Relaxed structures: Sc5AlN6

One point defect at a time was put into Sc5AlN6: Sc vacancy (site 2 of 3); H interstitial; Li interstitial. The perfect cell has 24 atoms. Its lattice was held, and the atoms relaxed.

A neutral Sc vacancy (site 2 of 3) in Sc5AlN6 (Cmmm), 24-atom cell, spin-polarized, relaxed in r2SCAN (VASP):
23
Lattice="4.4654 0 4.4633 -4.4654 0 4.4633 2.2327 -6.635 0" pbc="T T T"
N -0.001 -4.422 2.116
Sc -0.015 -6.6 2.248
N 2.227 -6.624 2.222
N 2.233 -2.231 2.239
Sc 2.232 -4.468 2.252
Sc 0.003 -2.206 2.268
Al -2.203 -6.627 4.463
Al 2.001 -6.563 4.463
N 2.327 -4.6 4.463
N -2.287 -4.548 4.463
Sc 4.466 -4.461 4.463
Sc -2.186 -2.278 4.463
Sc 2.199 -2.178 4.463
N 4.493 -2.118 4.463
N -0.003 -1.877 4.463
N -2.266 -0.075 4.463
N 2.427 -0.017 4.463
Sc -0.015 -6.6 6.679
N 2.227 -6.624 6.705
Sc 2.232 -4.468 6.675
Sc 0.003 -2.206 6.659
N 2.233 -2.231 6.687
N -0.001 -4.422 6.81

A neutral Sc vacancy (site 2 of 3) in Sc5AlN6 (Cmmm), 24-atom cell, spin-polarized, relaxed in PBEsol (VASP) (doubtful):
23
Lattice="4.4327 0 4.4316 -4.4327 0 4.4316 2.2164 -6.5952 0" pbc="T T T"
N -0.001 -4.399 2.106
N 2.212 -6.584 2.198
Sc 2.216 -4.433 2.224
Sc 0.003 -2.197 2.25
N 2.218 -2.221 2.222
Sc -0.012 -6.56 2.251
Al -2.173 -6.579 4.432
Al 2.036 -6.525 4.432
N -2.29 -4.509 4.432
N 2.303 -4.546 4.432
Sc 4.434 -4.425 4.432
Sc -2.166 -2.26 4.432
Sc 2.182 -2.177 4.432
N 4.449 -2.109 4.432
N 0.006 -1.895 4.432
N -2.241 -0.091 4.432
N 2.35 -0.016 4.432
Sc -0.012 -6.56 6.612
Sc 2.216 -4.433 6.64
Sc 0.003 -2.197 6.614
N 2.218 -2.221 6.642
N 2.212 -6.584 6.665
N -0.001 -4.399 6.758

A neutral H interstitial in Sc5AlN6 (Cmmm), 24-atom cell, relaxed in r2SCAN (VASP):
25
Lattice="4.4654 0 4.4633 -4.4654 0 4.4633 2.2327 -6.635 0" pbc="T T T"
Al -0.011 -0.047 0.412
N 0.003 -4.438 2.288
Sc 2.245 -4.43 2.322
Sc 0.017 -2.24 2.324
N 2.244 -2.229 2.303
Sc -2.231 -0.015 2.281
Sc 2.202 -0.025 2.317
N 0.01 -0.017 2.362
N -2.203 -4.592 4.519
N 2.242 -4.555 4.506
Sc -0.02 -4.458 4.519
Sc 4.507 -4.482 4.516
Sc -2.24 -2.208 4.53
Sc 2.259 -2.18 4.518
N 0.004 -2.082 4.523
N 4.499 -2.084 4.541
N -2.247 -0.016 4.529
Al -0.189 0 4.478
N 2.462 -0.016 4.526
N 0.03 -0.052 6.481
Sc 2.257 -4.371 6.692
Sc 0.009 -2.238 6.748
N 0.02 -4.44 6.756
N 2.24 -2.229 6.753
H 1.985 -6.271 7.378

A neutral H interstitial in Sc5AlN6 (Cmmm), 24-atom cell, relaxed in PBEsol (VASP):
25
Lattice="4.4327 0 4.4316 -4.4327 0 4.4316 2.2164 -6.5952 0" pbc="T T T"
Al 0.015 -0.055 0.392
N 0.008 -4.412 2.27
Sc 2.23 -4.405 2.298
Sc 0.017 -2.229 2.304
N 2.228 -2.218 2.283
Sc -2.21 -0.014 2.271
N 0.011 -0.019 2.347
Sc 2.187 -0.027 2.29
Al -0.13 -0.002 4.445
N -2.19 -4.56 4.48
N 2.229 -4.513 4.474
Sc -0.012 -4.43 4.486
Sc 4.472 -4.45 4.481
Sc -2.217 -2.199 4.496
Sc 2.241 -2.174 4.485
N 0.007 -2.088 4.493
N 4.462 -2.088 4.507
N -2.243 -0.019 4.498
N 2.395 -0.017 4.492
N 0.029 -0.049 6.463
Sc 2.244 -4.342 6.645
N 0.021 -4.415 6.704
Sc 0.009 -2.225 6.702
N 2.226 -2.213 6.706
H 1.92 -6.193 7.347

A neutral Li interstitial in Sc5AlN6 (Cmmm), 24-atom cell, relaxed in r2SCAN (VASP):
25
Lattice="4.4654 0 4.4633 -4.4654 0 4.4633 2.2327 -6.635 0" pbc="T T T"
N 2.185 -6.604 2.058
Sc 2.1 -0.03 2.121
Sc 2.182 -4.403 2.167
N -0.05 -4.348 2.179
N 2.183 -2.181 2.175
Sc -0.057 -2.146 2.213
N -0.022 -6.614 4.405
N 4.218 -6.549 4.388
N -2.272 -4.503 4.399
N 2.151 -4.454 4.401
Sc -0.039 -4.392 4.414
Sc -2.233 -2.211 4.398
N -0.058 -2.063 4.42
Sc 2.152 -2.068 4.397
N 4.439 -2.039 4.418
Al 2.21 -6.585 4.54
Sc 4.295 -4.254 4.461
Al -4.163 -0.126 4.62
N 2.158 -6.565 6.598
Sc 4.415 -6.564 6.601
Sc 2.221 -4.296 6.565
N 2.187 -2.138 6.63
N -0.024 -4.391 6.684
Sc -0.051 -2.124 6.65
Li 1.129 -5.664 7.913

A neutral Li interstitial in Sc5AlN6 (Cmmm), 24-atom cell, relaxed in PBEsol (VASP):
25
Lattice="4.4327 0 4.4316 -4.4327 0 4.4316 2.2164 -6.5952 0" pbc="T T T"
N 2.167 -6.564 2.099
Sc 2.096 -0.033 2.096
Sc 2.168 -4.373 2.157
N -0.05 -4.323 2.166
N 2.168 -2.167 2.157
Sc -0.056 -2.14 2.2
N -0.029 -6.575 4.373
N 4.23 -6.514 4.36
N -2.257 -4.471 4.376
Sc -0.043 -4.363 4.383
N 2.141 -4.417 4.366
Sc 4.271 -4.226 4.433
Sc -2.225 -2.197 4.368
N -0.055 -2.067 4.388
Sc 2.141 -2.062 4.366
N 4.402 -2.043 4.393
Al 2.19 -6.547 4.453
Al -4.172 -0.119 4.596
Sc 2.207 -4.267 6.51
N 2.145 -6.526 6.551
Sc 4.369 -6.525 6.559
N -0.022 -4.364 6.632
Sc -0.05 -2.114 6.598
N 2.169 -2.125 6.584
Li 1.124 -5.608 7.84
